Relaxed structures: CaPtSiGe2

Biaxial strain was applied to CaPtSiGe2 in the (110) plane. Positive strain is tensile. Indices refer to the conventional cell of the ordered crystal (I4mm). The atoms and the rest of the lattice relaxed, so that the only stress is the imposed one.

CaPtSiGe2 (I4mm), relaxed in SCAN+rVV10 (VASP):
{"group": "I4mm", "cell": {"a": 4.336, "c": 9.848}, "sites": [["Ca", "2a", 0, 0, 0.0006], ["Ge", "4b", 0, 0.5, 0.2575], ["Pt", "2a", 0, 0, 0.6362], ["Si", "2a", 0, 0, 0.402]]}

CaPtSiGe2 (I4mm), relaxed in SCAN (VASP):
{"group": "I4mm", "cell": {"a": 4.346, "c": 9.883}, "sites": [["Ca", "2a", 0, 0, 0.0017], ["Ge", "4b", 0, 0.5, 0.2571], ["Pt", "2a", 0, 0, 0.6359], ["Si", "2a", 0, 0, 0.4021]]}

CaPtSiGe2 (I4mm), relaxed in HISS (our DFT code):
{"group": "I4mm", "cell": {"a": 4.308, "c": 10.092}, "sites": [["Ca", "2a", 0, 0, 0.9999], ["Ge", "4b", 0, 0.5, 0.2588], ["Pt", "2a", 0, 0, 0.6331], ["Si", "2a", 0, 0, 0.4032]]}

CaPtSiGe2 (I4mm), relaxed in LDA (SIESTA):
{"group": "I4mm", "cell": {"a": 4.35, "c": 9.773}, "sites": [["Ca", "2a", 0, 0, 0.0018], ["Ge", "4b", 0, 0.5, 0.2591], ["Pt", "2a", 0, 0, 0.6347], ["Si", "2a", 0, 0, 0.399]]}

CaPtSiGe2 (I4mm), -1.2% biaxial strain in the (110) plane, relaxed in r2SCAN (our DFT code):
{"group": "Fmm2", "cell": {"a": 6.117, "b": 6.283, "c": 9.794}, "sites": [["Ca", "4a", 0, 0, 0.0014], ["Ge", "8b", 0.25, 0.25, 0.2586], ["Pt", "4a", 0, 0, 0.636], ["Si", "4a", 0, 0, 0.3993]]}

CaPtSiGe2 (I4mm), -1.2% biaxial strain in the (110) plane, relaxed in PBEsol (our DFT code):
{"group": "Fmm2", "cell": {"a": 6.09, "b": 6.256, "c": 9.76}, "sites": [["Ca", "4a", 0, 0, 0.0014], ["Ge", "8b", 0.25, 0.25, 0.2587], ["Pt", "4a", 0, 0, 0.6358], ["Si", "4a", 0, 0, 0.3992]]}

CaPtSiGe2 (I4mm), -1.2% biaxial strain in the (110) plane, relaxed in SCAN+rVV10 (VASP):
{"group": "Fmm2", "cell": {"a": 6.058, "b": 6.216, "c": 9.729}, "sites": [["Ca", "4a", 0, 0, 0.0005], ["Ge", "8b", 0.25, 0.25, 0.2578], ["Pt", "4a", 0, 0, 0.6369], ["Si", "4a", 0, 0, 0.4007]]}

CaPtSiGe2 (I4mm), -1.2% biaxial strain in the (110) plane, relaxed in SCAN (VASP):
{"group": "Fmm2", "cell": {"a": 6.07, "b": 6.233, "c": 9.775}, "sites": [["Ca", "4a", 0, 0, 0.0016], ["Ge", "8b", 0.25, 0.25, 0.2572], ["Pt", "4a", 0, 0, 0.6366], ["Si", "4a", 0, 0, 0.4012]]}

CaPtSiGe2 (I4mm), -1.2% biaxial strain in the (110) plane, relaxed in HSE06 (our DFT code):
{"group": "Fmm2", "cell": {"a": 6.065, "b": 6.222, "c": 9.947}, "sites": [["Ca", "4a", 0, 0, 0.0003], ["Ge", "8b", 0.25, 0.25, 0.2587], ["Pt", "4a", 0, 0, 0.6345], ["Si", "4a", 0, 0, 0.4017]]}

CaPtSiGe2 (I4mm), -1.2% biaxial strain in the (110) plane, relaxed in HISS (our DFT code):
{"group": "Fmm2", "cell": {"a": 6.019, "b": 6.172, "c": 9.971}, "sites": [["Ca", "4a", 0, 0, 0.9998], ["Ge", "8b", 0.25, 0.25, 0.2588], ["Pt", "4a", 0, 0, 0.634], ["Si", "4a", 0, 0, 0.4023]]}

CaPtSiGe2 (I4mm), +1.2% biaxial strain in the (110) plane, relaxed in r2SCAN (our DFT code):
{"group": "Fmm2", "cell": {"a": 6.109, "b": 6.266, "c": 10.032}, "sites": [["Ca", "4a", 0, 0, 0.9994], ["Ge", "8b", 0.25, 0.25, 0.2416], ["Pt", "4a", 0, 0, 0.3654], ["Si", "4a", 0, 0, 0.5982]]}

CaPtSiGe2 (I4mm), +1.2% biaxial strain in the (110) plane, relaxed in PBEsol (our DFT code):
{"group": "Fmm2", "cell": {"a": 6.079, "b": 6.238, "c": 9.997}, "sites": [["Ca", "4a", 0, 0, 0.9995], ["Ge", "8b", 0.25, 0.25, 0.2414], ["Pt", "4a", 0, 0, 0.3656], ["Si", "4a", 0, 0, 0.5983]]}

CaPtSiGe2 (I4mm), +1.2% biaxial strain in the (110) plane, relaxed in SCAN+rVV10 (VASP):
{"group": "Fmm2", "cell": {"a": 6.058, "b": 6.206, "c": 9.966}, "sites": [["Ca", "4a", 0, 0, 0.9989], ["Ge", "8b", 0.25, 0.25, 0.2428], ["Pt", "4a", 0, 0, 0.3646], ["Si", "4a", 0, 0, 0.5971]]}

CaPtSiGe2 (I4mm), +1.2% biaxial strain in the (110) plane, relaxed in SCAN (VASP):
{"group": "Fmm2", "cell": {"a": 6.066, "b": 6.218, "c": 10.012}, "sites": [["Ca", "4a", 0, 0, 0.9994], ["Ge", "8b", 0.25, 0.25, 0.2431], ["Pt", "4a", 0, 0, 0.3645], ["Si", "4a", 0, 0, 0.5961]]}

CaPtSiGe2 (I4mm), +1.2% biaxial strain in the (110) plane, relaxed in HSE06 (our DFT code):
{"group": "Fmm2", "cell": {"a": 6.065, "b": 6.212, "c": 10.188}, "sites": [["Ca", "4a", 0, 0, 0.9997], ["Ge", "8b", 0.25, 0.25, 0.2415], ["Pt", "4a", 0, 0, 0.3671], ["Si", "4a", 0, 0, 0.5964]]}

CaPtSiGe2 (I4mm), +1.2% biaxial strain in the (110) plane, relaxed in HISS (our DFT code):
{"group": "Fmm2", "cell": {"a": 6.025, "b": 6.166, "c": 10.213}, "sites": [["Ca", "4a", 0, 0, 0.9995], ["Ge", "8b", 0.25, 0.25, 0.2414], ["Pt", "4a", 0, 0, 0.3678], ["Si", "4a", 0, 0, 0.5961]]}

CaPtSiGe2 (I4mm), +2.4% biaxial strain in the (110) plane, relaxed in r2SCAN (our DFT code):
{"group": "Fmm2", "cell": {"a": 6.034, "b": 6.34, "c": 10.151}, "sites": [["Ca", "4a", 0, 0, 0.9994], ["Ge", "8b", 0.25, 0.25, 0.2418], ["Pt", "4a", 0, 0, 0.3661], ["Si", "4a", 0, 0, 0.5972]]}

CaPtSiGe2 (I4mm), +2.4% biaxial strain in the (110) plane, relaxed in PBEsol (our DFT code):
{"group": "Fmm2", "cell": {"a": 6.004, "b": 6.312, "c": 10.116}, "sites": [["Ca", "4a", 0, 0, 0.9995], ["Ge", "8b", 0.25, 0.25, 0.2416], ["Pt", "4a", 0, 0, 0.3662], ["Si", "4a", 0, 0, 0.5973]]}

CaPtSiGe2 (I4mm), +2.4% biaxial strain in the (110) plane, relaxed in SCAN+rVV10 (VASP):
{"group": "Fmm2", "cell": {"a": 5.983, "b": 6.279, "c": 10.084}, "sites": [["Ca", "4a", 0, 0, 0.9987], ["Ge", "8b", 0.25, 0.25, 0.2429], ["Pt", "4a", 0, 0, 0.3654], ["Si", "4a", 0, 0, 0.5963]]}

CaPtSiGe2 (I4mm), +2.4% biaxial strain in the (110) plane, relaxed in SCAN (VASP):
{"group": "Fmm2", "cell": {"a": 5.994, "b": 6.291, "c": 10.131}, "sites": [["Ca", "4a", 0, 0, 0.9988], ["Ge", "8b", 0.25, 0.25, 0.2434], ["Pt", "4a", 0, 0, 0.3653], ["Si", "4a", 0, 0, 0.5953]]}

CaPtSiGe2 (I4mm), +2.4% biaxial strain in the (110) plane, relaxed in HSE06 (our DFT code):
{"group": "Fmm2", "cell": {"a": 6.001, "b": 6.286, "c": 10.309}, "sites": [["Ca", "4a", 0, 0, 0.9992], ["Ge", "8b", 0.25, 0.25, 0.2417], ["Pt", "4a", 0, 0, 0.3679], ["Si", "4a", 0, 0, 0.5958]]}

CaPtSiGe2 (I4mm), +2.4% biaxial strain in the (110) plane, relaxed in HISS (our DFT code):
{"group": "Fmm2", "cell": {"a": 5.968, "b": 6.239, "c": 10.334}, "sites": [["Ca", "4a", 0, 0, 0.9985], ["Ge", "8b", 0.25, 0.25, 0.2416], ["Pt", "4a", 0, 0, 0.3687], ["Si", "4a", 0, 0, 0.5958]]}

CaPtSiGe2 (I4mm), +2.4% biaxial strain in the (110) plane, relaxed in LDA (SIESTA):
{"group": "Fmm2", "cell": {"a": 5.981, "b": 6.3, "c": 10.008}, "sites": [["Ca", "4a", 0, 0, 0.9985], ["Ge", "8b", 0.25, 0.25, 0.241], ["Pt", "4a", 0, 0, 0.3668], ["Si", "4a", 0, 0, 0.5988]]}

CaPtSiGe2 (I4mm), +2.4% biaxial strain in the (110) plane, other dimensions held, relaxed in r2SCAN (our DFT code):
{"group": "Fmm2", "cell": {"a": 6.192, "b": 6.34, "c": 10.151}, "sites": [["Ca", "4a", 0, 0, 0.9997], ["Ge", "8b", 0.25, 0.25, 0.2422], ["Pt", "4a", 0, 0, 0.3647], ["Si", "4a", 0, 0, 0.5973]]}

CaPtSiGe2 (I4mm), +2.4% biaxial strain in the (110) plane, other dimensions held, relaxed in PBEsol (our DFT code):
{"group": "Fmm2", "cell": {"a": 6.164, "b": 6.312, "c": 10.116}, "sites": [["Ca", "4a", 0, 0, 0.9997], ["Ge", "8b", 0.25, 0.25, 0.2421], ["Pt", "4a", 0, 0, 0.3649], ["Si", "4a", 0, 0, 0.5974]]}

CaPtSiGe2 (I4mm), +2.4% biaxial strain in the (110) plane, other dimensions held, relaxed in SCAN+rVV10 (VASP):
{"group": "Fmm2", "cell": {"a": 6.132, "b": 6.279, "c": 10.084}, "sites": [["Ca", "4a", 0, 0, 0.9991], ["Ge", "8b", 0.25, 0.25, 0.2434], ["Pt", "4a", 0, 0, 0.3641], ["Si", "4a", 0, 0, 0.5962]]}

CaPtSiGe2 (I4mm), +2.4% biaxial strain in the (110) plane, other dimensions held, relaxed in SCAN (VASP):
{"group": "Fmm2", "cell": {"a": 6.144, "b": 6.291, "c": 10.131}, "sites": [["Ca", "4a", 0, 0, 0.9995], ["Ge", "8b", 0.25, 0.25, 0.2438], ["Pt", "4a", 0, 0, 0.3639], ["Si", "4a", 0, 0, 0.5952]]}

CaPtSiGe2 (I4mm), +2.4% biaxial strain in the (110) plane, other dimensions held, relaxed in HSE06 (our DFT code):
{"group": "Fmm2", "cell": {"a": 6.138, "b": 6.286, "c": 10.309}, "sites": [["Ca", "4a", 0, 0, 0.9997], ["Ge", "8b", 0.25, 0.25, 0.2421], ["Pt", "4a", 0, 0, 0.3667], ["Si", "4a", 0, 0, 0.5957]]}

CaPtSiGe2 (I4mm), +2.4% biaxial strain in the (110) plane, other dimensions held, relaxed in HISS (our DFT code):
{"group": "Fmm2", "cell": {"a": 6.092, "b": 6.239, "c": 10.334}, "sites": [["Ca", "4a", 0, 0, 0.9992], ["Ge", "8b", 0.25, 0.25, 0.2419], ["Pt", "4a", 0, 0, 0.3675], ["Si", "4a", 0, 0, 0.5956]]}
